Crystal record: Ni5Ga4Ge (Cmcm)

The starting structure is that of Ni5Ga3Ge2 (Cmcm), with the Ge on one of its sites replaced by Ga.

VASP relaxed the atoms and the lattice in PBE, with PBE PAW potentials (Ni_pv, Ga_d, Ge_d), a 520 eV cutoff, Gaussian smearing of 0.1 eV and 7×7×3 k-points along the computed cell's own vectors. The spins are collinear and spin–orbit coupling is left out, so no moment has an orbital part. An atom's moment is the part within a sphere round it, so the atoms' moments needn't add up to the cell's.

Computing times, on virtual CPUs of a shared Intel Xeon server
Method | k-points | Work | Runs | Total CPU time
PBE (VASP) | 7×7×3 | 1 cell of 20 atoms, relaxed | 4 | 5.5 h
A total includes any relaxation, mostly from another method's geometry, and further runs for band edges, spin states, other properties or references, whose cells and meshes can differ.

The PBE formation energy is against the pure elements, each relaxed by the same method, and has no fitted corrections. In a test on known compounds, such values lay typically 0.05 eV per atom from measured enthalpies, and over 0.18 in one case of ten. It doesn't show whether the crystal is stable against other compounds.

The crystal is orthorhombic, Cmcm (No. 63), with a = 3.950 Å, b = 12.085 Å, c = 11.070 Å. These and the sites are of the conventional cell, and the computed one has 20 atoms.

Element | Site | Position | Spin moment in PBE (μB)
Ni | 8f | 0, 0.3416, 0.1319 | 0.00
Ni | 8f | 0, 0.0199, 0.6316 | 0.00
Ni | 4c | 0, 0.1599, 1/4 | 0.00
Ga | 8f | 0, 0.1697, 0.0220 | 0.00
Ga | 4b | 0, 1/2, 0 | 0.00
Ga | 4c | 0, 0.2142, 3/4 | 0.00
Ge | 4c | 0, 0.5364, 1/4 | 0.00

Net spin moment of the 20-atom cell: PBE gives 0.00 μB
Formation energy: PBE gives −0.371 eV/atom
Volume: PBE gives 13.21 Å³ per atom

In PBE the state given has no atom with a moment of 0.1 μB or more, and no gap or one of under 0.1 eV. Its spins started with sizes of 1.5 μB on Ni. The crystal was first relaxed from a start with parallel spins, and two other patterns of signs were then tried at that geometry. Both ended with much the same moments as the first. An order that wasn't tried may lie lower. The relaxation kept the symmetry of the atoms and their starting spins. Any distortions of under 0.02 Å were then averaged out.